Relaxed structures from a DFT study of interstitial Cl in WS2 (P63/mmc)

They can include metastable forms and reference structures, such as a clean host or a free molecule. Learned potentials proposed many of the starting structures, and made any amorphous part.

A periodic cell (ClS36W18, net moment 1 μB), relaxed in DD-RSH-CAM:
55
Lattice="9.5115 0 0 4.7557 8.2372 0 0 0 12.4942" pbc="T T T"
Cl 2.208 1.693 0.011
S 11.119 6.411 1.746
S 4.753 0.939 1.773
S 7.954 0.929 1.765
S 9.538 3.646 1.766
S 3.226 3.673 1.812
S 6.364 3.673 1.758
S 4.792 6.41 1.774
S 7.931 6.42 1.765
S 1.546 0.885 1.988
W 6.352 1.829 3.304
W 4.781 4.584 3.331
W 7.958 4.581 3.303
W 11.118 4.577 3.308
W 9.527 7.328 3.298
W 12.697 7.321 3.301
W 3.193 1.838 3.379
W 9.486 1.848 3.38
W 6.353 7.275 3.39
S 6.382 3.664 4.847
S 11.115 6.415 4.836
S 1.591 0.912 4.922
S 4.798 0.909 4.866
S 7.907 0.901 4.871
S 3.195 3.691 4.881
S 9.534 3.699 4.873
S 4.743 6.401 4.886
S 7.983 6.393 4.872
S 3.2 1.839 7.591
S 9.502 1.839 7.633
S 6.382 1.854 7.627
S 4.807 4.601 7.643
S 11.082 4.589 7.639
S 6.356 7.298 7.647
S 9.527 7.281 7.64
S 7.938 4.581 7.676
S 12.688 7.303 7.665
W 1.597 0.917 9.134
W 4.819 0.898 9.123
W 3.196 3.709 9.134
W 7.934 0.914 9.182
W 6.362 3.665 9.213
W 9.527 3.661 9.205
W 4.78 6.415 9.21
W 7.943 6.415 9.215
W 11.106 6.398 9.21
S 3.248 1.865 10.528
S 6.349 1.815 10.739
S 9.502 1.804 10.701
S 4.76 4.575 10.749
S 11.125 4.558 10.747
S 9.529 7.338 10.748
S 6.352 7.352 10.739
S 7.941 4.574 10.767
S 12.689 7.322 10.756

A periodic cell (ClS36W18, charge -1), relaxed in DD-RSH-CAM:
55
Lattice="9.5115 0 0 4.7557 8.2372 0 0 0 12.4942" pbc="T T T"
Cl 1.612 2.727 0.01
S 4.773 0.908 1.733
S 7.966 0.906 1.734
S 11.127 6.377 1.733
S 1.612 0.834 1.816
S 3.265 3.682 1.812
S 6.373 3.669 1.773
S 9.481 3.676 1.814
S 4.806 6.384 1.774
S 7.937 6.381 1.774
W 3.197 1.812 3.309
W 6.364 1.809 3.284
W 9.53 1.807 3.313
W 11.123 4.556 3.308
W 9.539 7.303 3.283
W 12.703 7.301 3.284
W 4.798 4.568 3.357
W 7.938 4.569 3.358
W 6.369 7.284 3.36
S 4.794 0.894 4.829
S 7.94 0.891 4.831
S 11.126 6.4 4.829
S 1.616 0.908 4.866
S 3.196 3.644 4.865
S 6.372 3.615 4.875
S 9.548 3.643 4.866
S 4.758 6.408 4.876
S 7.984 6.407 4.876
S 3.192 1.815 7.647
S 6.368 1.843 7.638
S 9.543 1.815 7.647
S 11.123 4.551 7.647
S 9.511 7.288 7.638
S 12.737 7.286 7.638
S 4.8 4.567 7.682
S 7.946 4.564 7.684
S 6.37 7.295 7.684
W 1.617 0.902 9.204
W 4.802 0.889 9.155
W 7.942 0.89 9.155
W 6.376 3.649 9.23
W 9.543 3.646 9.204
W 3.21 3.651 9.2
W 4.792 6.394 9.229
W 7.957 6.392 9.23
W 11.126 6.411 9.154
S 3.259 1.783 10.7
S 6.367 1.789 10.74
S 9.475 1.776 10.7
S 11.128 4.623 10.698
S 9.559 7.314 10.739
S 12.689 7.312 10.74
S 4.774 4.552 10.779
S 7.966 4.55 10.781
S 6.369 7.319 10.78
